Relaxed structures: Mn2CoO6

In a sheet of Mn2CoO6, one Mn atom in 8 was replaced by Fe or Tc. All runs used one cell of 36 atoms, in which the atoms and the in-plane lattice relaxed.

A sheet of Mn2CoO6, spin-polarized, relaxed in r2SCAN:
36
Lattice="9.8096 0 0 -4.9048 8.4953 0 0 0 14.9034" pbc="T T F"
O 3.284 0 6.506
O 8.189 0 6.506
O 0.81 1.404 6.506
O 5.715 1.404 6.506
O -1.642 2.844 6.506
O 3.263 2.844 6.506
O 0.832 4.248 6.506
O 5.736 4.248 6.506
O -1.642 5.651 6.506
O 3.263 5.651 6.506
O -4.094 7.092 6.506
O 0.81 7.092 6.506
Co 0 0 7.452
Co 4.905 0 7.452
Mn 2.452 1.416 7.452
Mn 7.357 1.416 7.452
Mn 0 2.832 7.452
Mn 4.905 2.832 7.452
Co -2.452 4.248 7.452
Co 2.452 4.248 7.452
Mn 0 5.664 7.452
Mn 4.905 5.664 7.452
Mn -2.452 7.079 7.452
Mn 2.452 7.079 7.452
O 1.621 0 8.398
O 6.526 0 8.398
O -0.81 1.404 8.398
O 4.094 1.404 8.398
O 1.642 2.844 8.398
O 6.547 2.844 8.398
O -0.832 4.248 8.398
O 4.073 4.248 8.398
O -3.263 5.651 8.398
O 1.642 5.651 8.398
O -0.81 7.092 8.398
O 4.094 7.092 8.398

A sheet of Mn2CoO6, spin-polarized, relaxed in PBEsol (doubtful):
36
Lattice="9.7537 0 0 -4.8768 8.4469 0 0 0 14.9034" pbc="T T F"
O 3.264 0 6.511
O 8.141 0 6.511
O 0.807 1.397 6.511
O 5.683 1.397 6.511
O -1.632 2.827 6.511
O 3.245 2.827 6.511
O 0.825 4.223 6.511
O 5.702 4.223 6.511
O -1.632 5.62 6.511
O 3.245 5.62 6.511
O -4.07 7.05 6.511
O 0.807 7.05 6.511
Co 0 0 7.452
Co 4.877 0 7.452
Mn 2.438 1.408 7.452
Mn 7.315 1.408 7.452
Mn 0 2.816 7.452
Mn 4.877 2.816 7.452
Co -2.438 4.223 7.452
Co 2.438 4.223 7.452
Mn 0 5.631 7.452
Mn 4.877 5.631 7.452
Mn -2.438 7.039 7.452
Mn 2.438 7.039 7.452
O 1.613 0 8.392
O 6.49 0 8.392
O -0.807 1.397 8.392
O 4.07 1.397 8.392
O 1.632 2.827 8.392
O 6.509 2.827 8.392
O -0.825 4.223 8.392
O 4.051 4.223 8.392
O -3.245 5.62 8.392
O 1.632 5.62 8.392
O -0.807 7.05 8.392
O 4.07 7.05 8.392

A sheet of Mn2CoO6, spin-polarized, relaxed in r2SCAN+rVV10:
36
Lattice="9.785 0 0 -4.8925 8.474 0 0 0 14.9034" pbc="T T F"
O 3.276 0 6.503
O 8.168 0 6.503
O 0.808 1.4 6.503
O 5.701 1.4 6.503
O -1.638 2.837 6.503
O 3.255 2.837 6.503
O 0.829 4.237 6.503
O 5.722 4.237 6.503
O -1.638 5.637 6.503
O 3.255 5.637 6.503
O -4.084 7.074 6.503
O 0.808 7.074 6.503
Co 0 0 7.452
Co 4.892 0 7.452
Mn 2.446 1.412 7.452
Mn 7.339 1.412 7.452
Mn 0 2.825 7.452
Mn 4.892 2.825 7.452
Co -2.446 4.237 7.452
Co 2.446 4.237 7.452
Mn 0 5.649 7.452
Mn 4.892 5.649 7.452
Mn -2.446 7.062 7.452
Mn 2.446 7.062 7.452
O 1.617 0 8.4
O 6.509 0 8.4
O -0.808 1.4 8.4
O 4.084 1.4 8.4
O 1.638 2.837 8.4
O 6.53 2.837 8.4
O -0.829 4.237 8.4
O 4.063 4.237 8.4
O -3.255 5.637 8.4
O 1.638 5.637 8.4
O -0.808 7.074 8.4
O 4.084 7.074 8.4

A sheet of Mn2CoO6, spin-polarized, relaxed in HSE06:
36
Lattice="9.7938 0 0 -4.8969 8.4817 0 0 0 14.9034" pbc="T T F"
O 3.28 0 6.519
O 8.177 0 6.519
O 0.808 1.4 6.519
O 5.705 1.4 6.519
O -1.64 2.841 6.519
O 3.257 2.841 6.519
O 0.832 4.241 6.519
O 5.729 4.241 6.519
O -1.64 5.641 6.519
O 3.257 5.641 6.519
O -4.089 7.082 6.519
O 0.808 7.082 6.519
Co 0 0 7.452
Co 4.897 0 7.452
Mn 2.448 1.414 7.452
Mn 7.345 1.414 7.452
Mn 0 2.827 7.452
Mn 4.897 2.827 7.452
Co -2.448 4.241 7.452
Co 2.448 4.241 7.452
Mn 0 5.654 7.452
Mn 4.897 5.654 7.452
Mn -2.448 7.068 7.452
Mn 2.448 7.068 7.452
O 1.617 0 8.385
O 6.514 0 8.385
O -0.808 1.4 8.385
O 4.089 1.4 8.385
O 1.64 2.841 8.385
O 6.537 2.841 8.385
O -0.832 4.241 8.385
O 4.065 4.241 8.385
O -3.257 5.641 8.385
O 1.64 5.641 8.385
O -0.808 7.082 8.385
O 4.089 7.082 8.385

A sheet of Mn2CoO6, spin-polarized, relaxed in HISS:
36
Lattice="9.7575 0 0 -4.8787 8.4502 0 0 0 14.9034" pbc="T T F"
O 3.27 0 6.532
O 8.149 0 6.532
O 0.804 1.393 6.532
O 5.683 1.393 6.532
O -1.635 2.832 6.532
O 3.244 2.832 6.532
O 0.831 4.225 6.532
O 5.709 4.225 6.532
O -1.635 5.618 6.532
O 3.244 5.618 6.532
O -4.074 7.057 6.532
O 0.804 7.057 6.532
Co 0 0 7.452
Co 4.879 0 7.452
Mn 2.439 1.408 7.452
Mn 7.318 1.408 7.452
Mn 0 2.817 7.452
Mn 4.879 2.817 7.452
Co -2.439 4.225 7.452
Co 2.439 4.225 7.452
Mn 0 5.633 7.452
Mn 4.879 5.633 7.452
Mn -2.439 7.042 7.452
Mn 2.439 7.042 7.452
O 1.609 0 8.372
O 6.488 0 8.372
O -0.804 1.393 8.372
O 4.074 1.393 8.372
O 1.635 2.832 8.372
O 6.514 2.832 8.372
O -0.831 4.225 8.372
O 4.048 4.225 8.372
O -3.244 5.618 8.372
O 1.635 5.618 8.372
O -0.804 7.057 8.372
O 4.074 7.057 8.372

Fe substituting for Mn in a sheet of Mn2CoO6, 1 in 8, spin-polarized, relaxed in r2SCAN:
36
Lattice="9.7931 0 0 -4.8966 8.4811 0 0 0 14.9034" pbc="T T F"
O 3.275 0.006 6.505
O 8.175 0.002 6.506
O 0.787 1.424 6.515
O 5.712 1.401 6.505
O -1.609 2.847 6.515
O 3.255 2.838 6.506
O 0.822 4.21 6.515
O 5.728 4.241 6.503
O -1.637 5.641 6.506
O 3.257 5.641 6.503
O -4.088 7.081 6.503
O 0.806 7.074 6.505
Co 0 0.003 7.452
Co 4.897 0 7.452
Mn 2.45 1.413 7.452
Mn 7.343 1.413 7.452
Fe 0 2.827 7.452
Mn 4.897 2.837 7.452
Co -2.446 4.239 7.452
Co 2.446 4.239 7.452
Mn 0 5.656 7.452
Mn 4.897 5.654 7.452
Mn -2.457 7.063 7.452
Mn 2.457 7.063 7.452
O 1.618 0.002 8.397
O 6.518 0.006 8.398
O -0.787 1.424 8.389
O 4.081 1.401 8.398
O 1.609 2.847 8.389
O 6.538 2.838 8.397
O -0.822 4.21 8.389
O 4.065 4.241 8.4
O -3.257 5.641 8.4
O 1.637 5.641 8.397
O -0.806 7.074 8.398
O 4.088 7.081 8.4

Fe substituting for Mn in a sheet of Mn2CoO6, 1 in 8, spin-polarized, relaxed in PBEsol:
36
Lattice="9.7408 0 0 -4.8704 8.4358 0 0 0 14.9034" pbc="T T F"
O 3.254 0.006 6.51
O 8.128 0 6.511
O 0.782 1.414 6.512
O 5.684 1.396 6.51
O -1.602 2.834 6.512
O 3.242 2.821 6.511
O 0.82 4.188 6.512
O 5.696 4.218 6.509
O -1.629 5.615 6.511
O 3.241 5.612 6.509
O -4.066 7.041 6.509
O 0.802 7.033 6.51
Co 0 0.002 7.452
Co 4.87 0 7.452
Mn 2.437 1.405 7.452
Mn 7.304 1.405 7.452
Fe 0 2.812 7.452
Mn 4.87 2.816 7.452
Co -2.433 4.217 7.452
Co 2.433 4.217 7.452
Mn 0 5.626 7.452
Mn 4.87 5.624 7.452
Mn -2.439 7.028 7.452
Mn 2.439 7.028 7.452
O 1.613 0 8.392
O 6.486 0.006 8.393
O -0.782 1.414 8.392
O 4.057 1.396 8.393
O 1.602 2.834 8.392
O 6.499 2.821 8.392
O -0.82 4.188 8.392
O 4.045 4.218 8.394
O -3.241 5.612 8.394
O 1.629 5.615 8.392
O -0.802 7.033 8.393
O 4.066 7.041 8.394

Fe substituting for Mn in a sheet of Mn2CoO6, 1 in 8, spin-polarized, relaxed in r2SCAN+rVV10:
36
Lattice="9.7675 0 0 -4.8838 8.4589 0 0 0 14.9034" pbc="T T F"
O 3.267 0.006 6.503
O 8.154 0.002 6.504
O 0.784 1.421 6.512
O 5.697 1.398 6.503
O -1.603 2.84 6.512
O 3.247 2.831 6.504
O 0.819 4.198 6.512
O 5.713 4.23 6.501
O -1.633 5.626 6.504
O 3.248 5.626 6.501
O -4.078 7.062 6.501
O 0.804 7.056 6.503
Co 0 0.002 7.452
Co 4.884 0 7.452
Mn 2.443 1.409 7.452
Mn 7.324 1.409 7.452
Fe 0 2.82 7.452
Mn 4.884 2.829 7.452
Co -2.44 4.228 7.452
Co 2.44 4.228 7.452
Mn 0 5.641 7.452
Mn 4.884 5.639 7.452
Mn -2.45 7.044 7.452
Mn 2.45 7.044 7.452
O 1.613 0.002 8.4
O 6.501 0.006 8.401
O -0.784 1.421 8.392
O 4.07 1.398 8.401
O 1.603 2.84 8.392
O 6.521 2.831 8.4
O -0.819 4.198 8.392
O 4.054 4.23 8.403
O -3.248 5.626 8.403
O 1.633 5.626 8.4
O -0.804 7.056 8.401
O 4.078 7.062 8.403

Tc substituting for Mn in a sheet of Mn2CoO6, 1 in 8, spin-polarized, relaxed in r2SCAN (doubtful):
36
Lattice="9.8721 0 0 -4.936 8.5495 0 0 0 14.9034" pbc="T T F"
O 0.854 1.361 6.492
O 5.74 1.406 6.506
O 3.292 2.864 6.519
O 8.156 2.855 6.492
O 0.862 4.334 6.492
O 5.767 4.276 6.517
O -1.658 5.694 6.519
O 3.288 5.692 6.517
O 5.753 7.131 6.517
O 0.816 7.151 6.506
O -1.619 8.543 6.506
O 3.302 8.541 6.519
Co 4.936 0 7.452
Mn 2.507 1.402 7.452
Mn 7.365 1.402 7.452
Tc 0 2.85 7.452
Mn 4.936 2.859 7.452
Co 2.489 4.287 7.452
Co 7.383 4.287 7.452
Mn 0 5.745 7.452
Mn 4.936 5.7 7.452
Mn -2.476 7.12 7.452
Mn 2.476 7.12 7.452
Co 4.936 8.525 7.452
O 4.132 1.406 8.398
O 9.018 1.361 8.411
O 1.716 2.855 8.411
O 6.58 2.864 8.385
O -0.862 4.334 8.411
O 4.105 4.276 8.386
O 1.658 5.694 8.385
O 6.584 5.692 8.386
O 4.119 7.131 8.386
O -0.816 7.151 8.398
O -3.302 8.541 8.385
O 1.619 8.543 8.398

Tc substituting for Mn in a sheet of Mn2CoO6, 1 in 8, spin-polarized, relaxed in PBEsol:
36
Lattice="9.7692 0 0 -4.8846 8.4604 0 0 0 14.9034" pbc="T T F"
O 0.86 1.416 6.445
O 8.123 2.778 6.445
O 0.786 4.267 6.445
O 8.143 0.005 6.514
O 5.68 1.397 6.501
O 3.251 2.819 6.514
O 5.734 4.235 6.523
O -1.625 5.636 6.514
O 3.243 5.607 6.523
O 0.813 7.073 6.501
O 5.677 7.079 6.523
O -1.608 8.45 6.501
Co 0 0.037 7.452
Co 4.885 0 7.452
Mn 2.504 1.374 7.452
Mn 7.265 1.374 7.452
Tc 0 2.82 7.452
Mn 4.885 2.839 7.452
Co -2.41 4.212 7.452
Co 2.41 4.212 7.452
Mn 4.885 5.64 7.452
Mn 0 5.712 7.452
Mn -2.458 7.041 7.452
Mn 2.458 7.041 7.452
O 1.626 0.005 8.389
O 4.089 1.397 8.402
O 6.518 2.819 8.389
O 4.035 4.235 8.38
O 1.625 5.636 8.389
O 6.527 5.607 8.38
O -0.813 7.073 8.402
O 4.092 7.079 8.38
O 1.608 8.45 8.402
O 8.909 1.416 8.459
O 1.646 2.778 8.459
O -0.786 4.267 8.459

Tc substituting for Mn in a sheet of Mn2CoO6, 1 in 8, spin-polarized, relaxed in r2SCAN+rVV10:
36
Lattice="9.8396 0 0 -4.9198 8.5213 0 0 0 14.9034" pbc="T T F"
O 0.843 1.369 6.489
O 5.725 1.401 6.502
O 3.284 2.846 6.511
O 8.144 2.846 6.489
O 0.853 4.306 6.489
O 5.746 4.264 6.505
O -1.647 5.682 6.511
O 3.279 5.674 6.505
O 0.811 7.123 6.502
O 5.734 7.105 6.505
O -1.616 8.518 6.502
O 3.283 8.514 6.511
Co 4.92 0 7.452
Mn 2.501 1.397 7.452
Mn 7.339 1.397 7.452
Tc 0 2.84 7.452
Mn 4.92 2.85 7.452
Co 2.487 4.276 7.452
Co 7.352 4.276 7.452
Mn 0 5.728 7.452
Mn 4.92 5.681 7.452
Mn -2.468 7.096 7.452
Mn 2.468 7.096 7.452
Co 4.92 8.49 7.452
O 4.115 1.401 8.401
O 8.997 1.369 8.414
O 1.696 2.846 8.414
O 6.555 2.846 8.392
O -0.853 4.306 8.414
O 4.093 4.264 8.398
O 1.647 5.682 8.392
O 6.56 5.674 8.398
O -0.811 7.123 8.401
O 4.106 7.105 8.398
O -3.283 8.514 8.392
O 1.616 8.518 8.401
